Relaxed structures: VPd3

In VPd3, a fraction x of the Pd atoms was replaced by Au. Every composition used one cell of 8 atoms with 6 of these sites, and the atoms and the lattice relaxed.

V2Pd5Au (I4/mmm), spin-polarized, not the ground state, relaxed in PBEsol:
{"group": "I4/mmm", "cell": {"a": 5.503, "c": 7.66}, "sites": [["Au", "2b", 0, 0, 0.5], ["Pd", "2a", 0, 0, 0], ["Pd", "8f", 0.25, 0.25, 0.25], ["V", "4c", 0, 0.5, 0]]}

V2Pd3Au3 (Fmmm), spin-polarized, relaxed in PBEsol:
{"group": "Fmmm", "cell": {"a": 7.792, "b": 7.906, "c": 7.929}, "sites": [["Au", "4a", 0, 0, 0], ["Au", "8e", 0.25, 0.25, 0], ["Pd", "4b", 0, 0, 0.5], ["Pd", "8c", 0, 0.25, 0.25], ["V", "8d", 0.25, 0, 0.25]]}

V2PdAu5 (I4/mmm), spin-polarized, relaxed in PBEsol:
{"group": "I4/mmm", "cell": {"a": 5.76, "c": 7.786}, "sites": [["Au", "2a", 0, 0, 0], ["Au", "8f", 0.25, 0.25, 0.25], ["Pd", "2b", 0, 0, 0.5], ["V", "4c", 0, 0.5, 0]]}

VAu3 (Pm-3m), spin-polarized, relaxed in PBEsol:
{"group": "Pm-3m", "cell": {"a": 4.049}, "sites": [["Au", "3c", 0, 0.5, 0.5], ["V", "1a", 0, 0, 0]]}
